Monoclinic Na5InO4 from first principles

Na5InO4 was built from Li5AuO4 (C2/m) by replacing Au by In, then replacing Li by Na.

r2SCAN: meta-GGA DFT, gave the structure
HSE06: hybrid DFT, relaxed for itself
PBEsol: plane-wave DFT, relaxed for itself

Computing times, on virtual CPUs of a shared AMD EPYC server
Method | k-points | One run
r2SCAN | 6×6×6 | 60 s on 1 CPU
PBEsol | 6×6×6 | 40 s on 1 CPU
r2SCAN+D3(BJ)-ATM | 6×6×6 | 72 s on 2 CPUs
DD-r2SCANH+SOC | 4×4×3 | 5 min on 4 CPUs
HSE06 | 4×4×4 | 60 s on 2 CPUs
One run is the wall time to compute the 10-atom cell from scratch, at fixed geometry with those k-points, plus any analysis of its bands, orbitals and charges, which differs between methods. One run of DD-r2SCANH+SOC leaves out the run for its permittivity. Semilocal runs correct the energies, forces and stresses of HSE06 for a coarse k-mesh, and a single run's time leaves them out.

The HSE06 k-mesh is coarse, which can put its gap about 0.05 eV off.

The crystal is monoclinic (C2/m). Its primitive cell in JSON:
{"lattice_angstrom": [[2.7462, -5.3612, -0.0917], [2.7462, 5.3612, -0.0917], [-1.3753, 0.0, 5.2743]], "species": ["Na", "Na", "Na", "Na", "Na", "O", "O", "O", "O", "In"], "fractional": [[0.0, 0.0, 0.0], [0.7154, 0.2846, 0.0], [0.2846, 0.7154, 0.0], [0.7991, 0.2009, 0.5], [0.2009, 0.7991, 0.5], [0.8657, 0.5875, 0.7348], [0.1343, 0.4125, 0.2652], [0.4125, 0.1343, 0.2652], [0.5875, 0.8657, 0.7348], [0.5, 0.5, 0.5]]}

Property | Method and value
Band gap (eV) | r2SCAN gives 1.24, HSE06 gives 2.08, PBEsol gives 0.84
Formation energy (eV/atom) | r2SCAN gives −1.466, HSE06 gives −1.302, PBEsol gives −1.325
Volume per atom (Å³) | r2SCAN gives 15.40, HSE06 gives 15.48, PBEsol gives 15.49
Mean static permittivity | r2SCAN gives 6.0

In r2SCAN the gap is indirect; the valence edge is mainly O p. The hybrid DD-r2SCANH+SOC in a DFT program disagrees on the band gap, giving 3.41 eV.

At 0 K, r2SCAN finds no imaginary vibration at the zone centre.